Rh2Au2CTe (P4mm)

This crystal was derived from Rh2Au2CSe (P4mm; itself made from RhNiP by substitution) by replacing Se by Te.

How was it computed?
We optimised the atoms and lattice with plane-wave rev-vdW-DF2 in VASP, keeping the symmetry. We then ran SCAN (GPAW) on the result.

Computing times, on virtual CPUs of a shared server
Method | k-points | One run
rev-vdW-DF2 (VASP) | 11×11×5 | not given
SCAN (GPAW) | 11×11×5 | 3.4 min on 4 CPUs
One run is the wall time to compute the 6-atom cell from scratch, at fixed geometry with those k-points, plus any analysis of its bands, orbitals and charges, which differs between methods.

A machine-learned potential finds that this structure, once disturbed, distorts and gains at least 430 meV per atom. The density of states is a broadened average over interpolated bands, and can be 20% or more from the value at the Fermi level itself. The orbitals' densities at the program's own Fermi level add up to more than the rev-vdW-DF2 density of states. Two such values in three are over 10% too low, and some by half. The formation energy's elemental references include diamond-cubic C.

Where are the atoms?
The crystal is tetragonal (P4mm). Its primitive cell in POSCAR format:
Rh2Au2CTe
1.0
3.6804 0 0
0 3.6804 0
0 0 7.8431
C Te Rh Au
1 1 2 2
Direct
0.5 0.5 0.3103
0 0 0.6766
0 0 0.352
0.5 0.5 0.5402
0 0.5 0.0604
0.5 0 0.0604

What does the calculation predict?
Property | Method and value
Formation energy (eV/atom) | rev-vdW-DF2 gives 0.646
Volume per atom (Å³) | rev-vdW-DF2 gives 17.71
Density of states at E_F (states/eV per atom) | rev-vdW-DF2 gives 0.43, SCAN gives 0.35

It has no band gap in rev-vdW-DF2.

What is known of its stability?
In rev-vdW-DF2 it is unstable against its elements.